Relaxed structures: CSe2

In CSe2, every Se atom was replaced by O, S or Te. Each began in the structure of CSe2, and the atoms and the lattice relaxed within its symmetry.

CSe2 (Cmce), relaxed in LDA (our DFT code):
{"group": "Cmce", "cell": {"a": 6.123, "b": 5.522, "c": 8.701}, "sites": [["C", "4a", 0, 0, 0], ["Se", "8f", 0, 0.2235, 0.1334]]}

CS2 (Cmce), relaxed in LDA (our DFT code) (doubtful: it relaxed to a cell whose proportions differ from the given one's by over 8%):
{"group": "Cmce", "cell": {"a": 5.621, "b": 5.177, "c": 9.039}, "sites": [["C", "4a", 0, 0, 0], ["S", "8f", 0, 0.1923, 0.1317]]}

CTe2 (Cmce), relaxed in HSE06+D3 (VASP):
{"group": "Cmce", "cell": {"a": 7.365, "b": 6.453, "c": 9.443}, "sites": [["C", "4a", 0, 0, 0], ["Te", "8f", 0, 0.2259, 0.1288]]}

CTe2 (Cmce), relaxed in rVV10 (VASP):
{"group": "Cmce", "cell": {"a": 6.851, "b": 6.219, "c": 9.335}, "sites": [["C", "4a", 0, 0, 0], ["Te", "8f", 0, 0.2379, 0.1341]]}

CTe2 (Cmce), relaxed in LDA (our DFT code) (doubtful: it relaxed to a cell whose proportions differ from the given one's by over 8%):
{"group": "Cmce", "cell": {"a": 6.296, "b": 5.982, "c": 8.833}, "sites": [["C", "4a", 0, 0, 0], ["Te", "8f", 0, 0.2431, 0.1408]]}
